Relaxed structures: Zr2FePd9

One point defect at a time was put into Zr2FePd9: Pd vacancy (site 2 of 4); C interstitial. The perfect cell has 24 atoms. Its lattice was held, and the atoms relaxed.

Zr2FePd9 (P4/mmm), spin-polarized, relaxed in r2SCAN:
{"group": "P4/mmm", "cell": {"a": 3.966, "c": 11.816}, "sites": [["Fe", "1a", 0, 0, 0], ["Pd", "1c", 0.5, 0.5, 0], ["Pd", "2e", 0, 0.5, 0.5], ["Pd", "2h", 0.5, 0.5, 0.3311], ["Pd", "4i", 0, 0.5, 0.1607], ["Zr", "2g", 0, 0, 0.3265]]}

Zr2FePd9 (P4/mmm), spin-polarized, relaxed in PBEsol:
{"group": "P4/mmm", "cell": {"a": 3.935, "c": 11.722}, "sites": [["Fe", "1a", 0, 0, 0], ["Pd", "1c", 0.5, 0.5, 0], ["Pd", "2e", 0, 0.5, 0.5], ["Pd", "2h", 0.5, 0.5, 0.3308], ["Pd", "4i", 0, 0.5, 0.1603], ["Zr", "2g", 0, 0, 0.3267]]}

A neutral Pd vacancy (site 2 of 4) in Zr2FePd9 (P4/mmm), 24-atom cell, spin-polarized, relaxed in r2SCAN:
{"group": "Fmmm", "cell": {"a": 7.932, "b": 7.932, "c": 23.632}, "sites": [["Fe", "8d", 0.25, 0, 0.25], ["Pd", "4b", 0, 0, 0.5], ["Pd", "8c", 0, 0.25, 0.25], ["Pd", "8e", 0.25, 0.25, 0], ["Pd", "8i", 0, 0, 0.1685], ["Pd", "8i", 0, 0, 0.3317], ["Pd", "16j", 0.25, 0.25, 0.1685], ["Pd", "16m", 0, 0.2472, 0.0831], ["Zr", "16n", 0.2475, 0, 0.0858]]}

A neutral Pd vacancy (site 2 of 4) in Zr2FePd9 (P4/mmm), 24-atom cell, spin-polarized, relaxed in PBEsol:
{"group": "Fmmm", "cell": {"a": 7.871, "b": 7.871, "c": 23.443}, "sites": [["Fe", "8d", 0.25, 0, 0.25], ["Pd", "4b", 0, 0, 0.5], ["Pd", "8c", 0, 0.25, 0.25], ["Pd", "8e", 0.25, 0.25, 0], ["Pd", "8i", 0, 0, 0.1689], ["Pd", "8i", 0, 0, 0.3312], ["Pd", "16j", 0.25, 0.25, 0.1689], ["Pd", "16m", 0, 0.2483, 0.0835], ["Zr", "16n", 0.2468, 0, 0.0856]]}

A neutral C interstitial in Zr2FePd9 (P4/mmm), 24-atom cell, spin-polarized, relaxed in r2SCAN:
{"group": "Fmmm", "cell": {"a": 7.932, "b": 7.932, "c": 23.632}, "sites": [["C", "4b", 0, 0, 0.5], ["Fe", "8h", 0, 0.2482, 0], ["Pd", "8f", 0.25, 0.25, 0.25], ["Pd", "8g", 0.2429, 0, 0], ["Pd", "8i", 0, 0, 0.0813], ["Pd", "8i", 0, 0, 0.2505], ["Pd", "8i", 0, 0, 0.4142], ["Pd", "16j", 0.25, 0.25, 0.0826], ["Pd", "16n", 0.249, 0, 0.3333], ["Zr", "16m", 0, 0.2445, 0.1649]]}

A neutral C interstitial in Zr2FePd9 (P4/mmm), 24-atom cell, spin-polarized, relaxed in PBEsol:
{"group": "Fmmm", "cell": {"a": 7.871, "b": 7.871, "c": 23.443}, "sites": [["C", "4b", 0, 0, 0.5], ["Fe", "8h", 0, 0.2492, 0.5], ["Pd", "8f", 0.25, 0.25, 0.25], ["Pd", "8g", 0.2424, 0, 0], ["Pd", "8i", 0, 0, 0.081], ["Pd", "8i", 0, 0, 0.2505], ["Pd", "8i", 0, 0, 0.4142], ["Pd", "16j", 0.25, 0.25, 0.0824], ["Pd", "16n", 0.2493, 0, 0.3335], ["Zr", "16m", 0, 0.2448, 0.1649]]}
